Relaxed structures: MnFe2Ni

In MnFe2Ni, every Ni atom was replaced by Co or Pt. Each began in the structure of MnFe2Ni, and the atoms and the lattice relaxed within its symmetry.

MnFe2Ni (R-3m), spin-polarized, relaxed in r2SCAN (our DFT code):
{"group": "R-3m", "cell": {"a": 2.606, "c": 24.937}, "sites": [["Fe", "6c", 0, 0, 0.247], ["Mn", "3a", 0, 0, 0], ["Ni", "3b", 0, 0, 0.5]]}

MnFe2Ni (R-3m), spin-polarized, relaxed in BEEF-vdW (VASP):
{"group": "R-3m", "cell": {"a": 2.602, "c": 25.004}, "sites": [["Fe", "6c", 0, 0, 0.248], ["Mn", "3a", 0, 0, 0], ["Ni", "3b", 0, 0, 0.5]]}

MnFe2Ni (R-3m), spin-polarized, relaxed in HSE06 (our DFT code):
{"group": "R-3m", "cell": {"a": 2.694, "c": 25.19}, "sites": [["Fe", "6c", 0, 0, 0.2447], ["Mn", "3a", 0, 0, 0], ["Ni", "3b", 0, 0, 0.5]]}

MnFe2Ni (R-3m), spin-polarized, relaxed in HISS (our DFT code):
{"group": "R-3m", "cell": {"a": 2.73, "c": 25.551}, "sites": [["Fe", "6c", 0, 0, 0.2451], ["Mn", "3a", 0, 0, 0], ["Ni", "3b", 0, 0, 0.5]]}

MnFe2Co (R-3m), spin-polarized, relaxed in r2SCAN (our DFT code):
{"group": "R-3m", "cell": {"a": 2.624, "c": 24.834}, "sites": [["Co", "3b", 0, 0, 0.5], ["Fe", "6c", 0, 0, 0.2464], ["Mn", "3a", 0, 0, 0]]}

MnFe2Co (R-3m), spin-polarized, relaxed in BEEF-vdW (VASP):
{"group": "R-3m", "cell": {"a": 2.605, "c": 24.598}, "sites": [["Co", "3b", 0, 0, 0.5], ["Fe", "6c", 0, 0, 0.2478], ["Mn", "3a", 0, 0, 0]]}

MnFe2Co (R-3m), spin-polarized, relaxed in HSE06 (our DFT code):
{"group": "R-3m", "cell": {"a": 2.692, "c": 25.56}, "sites": [["Co", "3b", 0, 0, 0.5], ["Fe", "6c", 0, 0, 0.2461], ["Mn", "3a", 0, 0, 0]]}

MnFe2Co (R-3m), spin-polarized, relaxed in HISS (our DFT code):
{"group": "R-3m", "cell": {"a": 2.717, "c": 26.1}, "sites": [["Co", "3b", 0, 0, 0.5], ["Fe", "6c", 0, 0, 0.2467], ["Mn", "3a", 0, 0, 0]]}

MnFe2Pt (R-3m), spin-polarized, not the ground state, relaxed in PBEsol (our DFT code):
{"group": "R-3m", "cell": {"a": 2.659, "c": 25.313}, "sites": [["Fe", "6c", 0, 0, 0.2525], ["Mn", "3a", 0, 0, 0], ["Pt", "3b", 0, 0, 0.5]]}

MnFe2Pt (R-3m), spin-polarized, not the ground state, relaxed in BEEF-vdW (VASP):
{"group": "R-3m", "cell": {"a": 2.713, "c": 25.967}, "sites": [["Fe", "6c", 0, 0, 0.252], ["Mn", "3a", 0, 0, 0], ["Pt", "3b", 0, 0, 0.5]]}

MnFe2Pt (R-3m), spin-polarized, not the ground state, relaxed in HSE06 (our DFT code):
{"group": "R-3m", "cell": {"a": 2.752, "c": 26.479}, "sites": [["Fe", "6c", 0, 0, 0.2496], ["Mn", "3a", 0, 0, 0], ["Pt", "3b", 0, 0, 0.5]]}

MnFe2Pt (R-3m), spin-polarized, not the ground state, relaxed in HISS (our DFT code):
{"group": "R-3m", "cell": {"a": 2.765, "c": 26.635}, "sites": [["Fe", "6c", 0, 0, 0.2492], ["Mn", "3a", 0, 0, 0], ["Pt", "3b", 0, 0, 0.5]]}

MnFe2Pt (R-3m), held on the lattice of MnFe2Ni, spin-polarized, relaxed in r2SCAN (our DFT code):
{"group": "R-3m", "cell": {"a": 2.606, "c": 24.937}, "sites": [["Fe", "6c", 0, 0, 0.2522], ["Mn", "3a", 0, 0, 0], ["Pt", "3b", 0, 0, 0.5]]}

MnFe2Pt (R-3m), held on the lattice of MnFe2Ni, spin-polarized, relaxed in PBEsol (our DFT code):
{"group": "R-3m", "cell": {"a": 2.435, "c": 24.098}, "sites": [["Fe", "6c", 0, 0, 0.2563], ["Mn", "3a", 0, 0, 0], ["Pt", "3b", 0, 0, 0.5]]}

MnFe2Pt (R-3m), held on the lattice of MnFe2Ni, spin-polarized, relaxed in BEEF-vdW (VASP):
{"group": "R-3m", "cell": {"a": 2.603, "c": 24.989}, "sites": [["Fe", "6c", 0, 0, 0.253], ["Mn", "3a", 0, 0, 0], ["Pt", "3b", 0, 0, 0.5]]}

MnFe2Pt (R-3m), held on the lattice of MnFe2Ni, spin-polarized, relaxed in HSE06 (our DFT code):
{"group": "R-3m", "cell": {"a": 2.694, "c": 25.192}, "sites": [["Fe", "6c", 0, 0, 0.2506], ["Mn", "3a", 0, 0, 0], ["Pt", "3b", 0, 0, 0.5]]}

MnFe2Pt (R-3m), held on the lattice of MnFe2Ni, spin-polarized, relaxed in HISS (our DFT code):
{"group": "R-3m", "cell": {"a": 2.729, "c": 25.54}, "sites": [["Fe", "6c", 0, 0, 0.2499], ["Mn", "3a", 0, 0, 0], ["Pt", "3b", 0, 0, 0.5]]}
